Relaxed structures: GaAlNAs

In GaAlNAs, every Ga atom was replaced by B, Fe or Sb. Each began in the structure of GaAlNAs, and the atoms and the lattice relaxed within its symmetry.

GaAlNAs (P3m1), relaxed in SCAN (VASP):
{"group": "P3m1", "cell": {"a": 3.585, "c": 5.943}, "sites": [["Al", "1b", "1/3", "2/3", 0.9474], ["As", "1a", 0, 0, 0.1312], ["Ga", "1a", 0, 0, 0.539], ["N", "1b", "1/3", "2/3", 0.6324]]}

FeAlNAs (P3m1), spin-polarized, not the ground state, relaxed in SCAN (VASP):
{"group": "P3m1", "cell": {"a": 3.49, "c": 6.088}, "sites": [["Al", "1b", "1/3", "2/3", 0.928], ["As", "1a", 0, 0, 0.1435], ["Fe", "1a", 0, 0, 0.5515], ["N", "1b", "1/3", "2/3", 0.627]]}

SbAlNAs (P3m1), unstable to distortion according to a learned potential, relaxed in PBE (VASP):
{"group": "P3m1", "cell": {"a": 3.998, "c": 6.041}, "sites": [["Al", "1b", "1/3", "2/3", 0.9507], ["As", "1a", 0, 0, 0.0965], ["N", "1b", "1/3", "2/3", 0.6338], ["Sb", "1a", 0, 0, 0.5689]]}

SbAlNAs (P3m1), unstable to distortion according to a learned potential, relaxed in SCAN (VASP):
{"group": "P3m1", "cell": {"a": 3.969, "c": 5.959}, "sites": [["Al", "1b", "1/3", "2/3", 0.9515], ["As", "1a", 0, 0, 0.096], ["N", "1b", "1/3", "2/3", 0.633], ["Sb", "1a", 0, 0, 0.5695]]}

SbAlNAs (P3m1), held on the lattice of GaAlNAs, relaxed in PBE (VASP):
{"group": "P3m1", "cell": {"a": 3.62, "c": 6.034}, "sites": [["Al", "1b", "1/3", "2/3", 0.9466], ["As", "1a", 0, 0, 0.1118], ["N", "1b", "1/3", "2/3", 0.6362], ["Sb", "1a", 0, 0, 0.5554]]}

SbAlNAs (P3m1), held on the lattice of GaAlNAs, relaxed in SCAN (VASP):
{"group": "P3m1", "cell": {"a": 3.585, "c": 5.942}, "sites": [["Al", "1b", "1/3", "2/3", 0.9469], ["As", "1a", 0, 0, 0.1116], ["N", "1b", "1/3", "2/3", 0.6343], ["Sb", "1a", 0, 0, 0.5572]]}
